Relaxed structures: GeSi2

Superlattices of GeSi2 and SnSi2 were built with (001) interfaces. Each has n planes of Ge and then n of Sn, and n was varied. Each stands free: its atoms and lattice relaxed, so the two kinds of layer share one in-plane lattice. The two pure crystals are given unstrained, in the same structure.

GeSi2 (I41/amd), relaxed in PBEsol (VASP):
{"group": "I4_1/amd", "origin": 2, "cell": {"a": 3.897, "c": 16.465}, "sites": [["Ge", "4a", 0, 0.25, 0.875], ["Si", "8e", 0, 0.25, 0.2096]]}
